Relaxed structures: GaN

In GaN, a fraction x of the N atoms was replaced by As. Every composition used one cell of 12 atoms with 6 of these sites, and the atoms and the lattice relaxed.

Ga3AsN2 (Cmc21), relaxed in r2SCAN:
{"group": "Cmc2_1", "cell": {"a": 10.371, "b": 5.937, "c": 5.601}, "sites": [["As", "4a", 0, 0.1734, 0.1232], ["Ga", "4a", 0, 0.2284, 0.5469], ["Ga", "8b", 0.1919, 0.3518, 0.9748], ["N", "8b", 0.1758, 0.346, 0.6202]]}

Ga3AsN2 (Cmc21), relaxed in PBEsol:
{"group": "Cmc2_1", "cell": {"a": 10.358, "b": 5.934, "c": 5.59}, "sites": [["As", "4a", 0, 0.1719, 0.123], ["Ga", "4a", 0, 0.2309, 0.5484], ["Ga", "8b", 0.1924, 0.3514, 0.9742], ["N", "8b", 0.1761, 0.3471, 0.62]]}

Ga2AsN (Cm), relaxed in r2SCAN:
{"group": "Cm", "cell": {"a": 6.226, "b": 10.689, "c": 5.844, "beta": 90.03}, "sites": [["As", "2a", 0.3413, 0, 0.6237], ["As", "4b", 0.1632, 0.1733, 0.1241], ["Ga", "2a", 0.2108, 0.5, 0.4661], ["Ga", "2a", 0.3896, 0, 0.0342], ["Ga", "4b", 0.133, 0.193, 0.5348], ["Ga", "4b", 0.3162, 0.3566, 0.9594], ["N", "2a", 0.1903, 0.5, 0.1191], ["N", "4b", 0.3215, 0.342, 0.6201]]}
